Trigonal InGaAl3P5 from first principles

The starting structure is that of AlP (F-43m), with 1/5 of the Al replaced by In and 1/5 of the Al replaced by Ga in one ordered arrangement.

How was it computed?
We optimised the atoms and lattice with plane-wave r2SCAN in VASP, keeping the symmetry. We then ran the hybrid HSE03 (VASP) on the result. For comparison we relaxed it with PBEsol (VASP).

Computing times, on virtual CPUs of a shared Intel Xeon server
Method | k-points | One run
r2SCAN (VASP) | 7×7×7 | 2.6 min on 2 CPUs
PBEsol (VASP) | 7×7×7 | 2.6 min on 1 CPU
LAK (VASP) | 7×7×7 | 8 min on 1 CPU
HSE03 (VASP) | 4×4×4 | 6.1 min on 16 CPUs
One run is the wall time to compute the 10-atom cell from scratch, at fixed geometry with those k-points, plus any analysis of its bands, orbitals and charges, which differs between methods.

The formation energy's elemental references include orthorhombic P.

Where are the atoms?
{"space_group": "R3m (No. 160, hexagonal axes)", "abc_angstrom": [3.924, 3.924, 48.208], "angles": [90, 90, 120], "sites": [["Al", "3a", 0, 0, 0.4024], ["Al", "3a", 0, 0, 0.8008], ["Al", "3a", 0, 0, 0.1992], ["P", "3a", 0, 0, 0.3537], ["P", "3a", 0, 0, 0.7516], ["P", "3a", 0, 0, 0.1501], ["P", "3a", 0, 0, 0.5484], ["P", "3a", 0, 0, 0.9467], ["Ga", "3a", 0, 0, 0.5975], ["In", "3a", 0, 0, 0.9995]]}

What does the calculation predict?
Property | Method and value
Band gap (eV) | r2SCAN gives 1.45, HSE03 gives 1.65, PBEsol gives 1.03
Formation energy (eV/atom) | r2SCAN gives −0.603, PBEsol gives −0.446
Volume per atom (Å³) | r2SCAN gives 21.43, PBEsol gives 21.33
Harmonic-mean electron mass (m_e) | r2SCAN gives 0.357, PBEsol gives 0.351

In r2SCAN the gap is indirect; the valence edge is mainly P p; the conduction edge is mainly P s and Al p.

What is known of its stability?
At 0 K, PBEsol finds no imaginary vibration at the zone centre.